Relaxed structures: Sb2S2Te

In Sb2S2Te, every Sb atom was replaced by Ga, As or Bi. Each began in the structure of Sb2S2Te, and the atoms and the lattice relaxed within its symmetry.

Sb2S2Te (I41md), unstable to distortion according to a learned potential, relaxed in r2SCAN+D3(BJ) (VASP):
{"group": "I4_1md", "cell": {"a": 6.752, "c": 14.064}, "sites": [["S", "8b", 0, 0.2442, 0.8906], ["Sb", "8b", 0, 0.2572, 0.6609], ["Te", "4a", 0, 0, 0.2386]]}

Sb2S2Te (I41md), unstable to distortion according to a learned potential, relaxed in rev-vdW-DF2 (VASP):
{"group": "I4_1md", "cell": {"a": 6.757, "c": 13.045}, "sites": [["S", "8b", 0, 0.2405, 0.8979], ["Sb", "8b", 0, 0.2642, 0.6645], ["Te", "4a", 0, 0, 0.2169]]}

Sb2S2Te (I41md), unstable to distortion according to a learned potential, relaxed in LDA (CP2K) (doubtful: it relaxed to a cell whose proportions differ from the given one's by over 8%):
{"group": "I4_1md", "cell": {"a": 6.651, "c": 12.535}, "sites": [["S", "8b", 0, 0.2373, 0.9005], ["Sb", "8b", 0, 0.267, 0.6661], ["Te", "4a", 0, 0, 0.2084]]}

Ga2S2Te (I41md), relaxed in r2SCAN+D3(BJ) (VASP):
{"group": "I4_1md", "cell": {"a": 7.073, "c": 10.117}, "sites": [["Ga", "8b", 0, 0.2223, 0.6608], ["S", "8b", 0, 0.2578, 0.8855], ["Te", "4a", 0, 0, 0.249]]}

Ga2S2Te (I41md), relaxed in rev-vdW-DF2 (VASP):
{"group": "I4_1md", "cell": {"a": 7.108, "c": 10.13}, "sites": [["Ga", "8b", 0, 0.223, 0.6608], ["S", "8b", 0, 0.2563, 0.8873], ["Te", "4a", 0, 0, 0.2455]]}

As2S2Te (I41md), relaxed in r2SCAN+D3(BJ) (VASP):
{"group": "I4_1md", "cell": {"a": 6.371, "c": 13.596}, "sites": [["As", "8b", 0, 0.2514, 0.657], ["S", "8b", 0, 0.2509, 0.8917], ["Te", "4a", 0, 0, 0.2441]]}

As2S2Te (I41md), relaxed in rev-vdW-DF2 (VASP):
{"group": "I4_1md", "cell": {"a": 6.37, "c": 12.683}, "sites": [["As", "8b", 0, 0.2586, 0.6606], ["S", "8b", 0, 0.2471, 0.8979], ["Te", "4a", 0, 0, 0.2247]]}

As2S2Te (I41md), relaxed in LDA (CP2K) (doubtful: it relaxed to a cell whose proportions differ from the given one's by over 8%):
{"group": "I4_1md", "cell": {"a": 6.241, "c": 11.997}, "sites": [["As", "8b", 0, 0.2633, 0.6637], ["S", "8b", 0, 0.2445, 0.9004], ["Te", "4a", 0, 0, 0.2134]]}

Bi2S2Te (I41md), unstable to distortion according to a learned potential, relaxed in r2SCAN+D3(BJ) (VASP):
{"group": "I4_1md", "cell": {"a": 6.938, "c": 13.532}, "sites": [["Bi", "8b", 0, 0.2611, 0.6665], ["S", "8b", 0, 0.2399, 0.8916], ["Te", "4a", 0, 0, 0.2255]]}

Bi2S2Te (I41md), unstable to distortion according to a learned potential, relaxed in rev-vdW-DF2 (VASP):
{"group": "I4_1md", "cell": {"a": 6.953, "c": 13.131}, "sites": [["Bi", "8b", 0, 0.2641, 0.6681], ["S", "8b", 0, 0.2361, 0.8955], ["Te", "4a", 0, 0, 0.2144]]}

Bi2S2Te (I41md), unstable to distortion according to a learned potential, relaxed in LDA (CP2K):
{"group": "I4_1md", "cell": {"a": 6.831, "c": 12.737}, "sites": [["Bi", "8b", 0, 0.2662, 0.6687], ["S", "8b", 0, 0.2318, 0.8983], ["Te", "4a", 0, 0, 0.2076]]}

As2S2Te (I41md), held on the lattice of Sb2S2Te, relaxed in r2SCAN+D3(BJ) (VASP):
{"group": "I4_1md", "cell": {"a": 6.752, "c": 14.067}, "sites": [["As", "8b", 0, 0.2401, 0.6561], ["S", "8b", 0, 0.2658, 0.8869], ["Te", "4a", 0, 0, 0.2555]]}

As2S2Te (I41md), held on the lattice of Sb2S2Te, relaxed in rev-vdW-DF2 (VASP):
{"group": "I4_1md", "cell": {"a": 6.757, "c": 13.046}, "sites": [["As", "8b", 0, 0.2467, 0.659], ["S", "8b", 0, 0.2619, 0.8938], ["Te", "4a", 0, 0, 0.2361]]}

As2S2Te (I41md), held on the lattice of Sb2S2Te, relaxed in LDA (CP2K) (doubtful: it relaxed to a cell whose proportions differ from the given one's by over 8%):
{"group": "I4_1md", "cell": {"a": 6.651, "c": 12.536}, "sites": [["As", "8b", 0, 0.249, 0.6608], ["S", "8b", 0, 0.2603, 0.8952], ["Te", "4a", 0, 0, 0.2296]]}
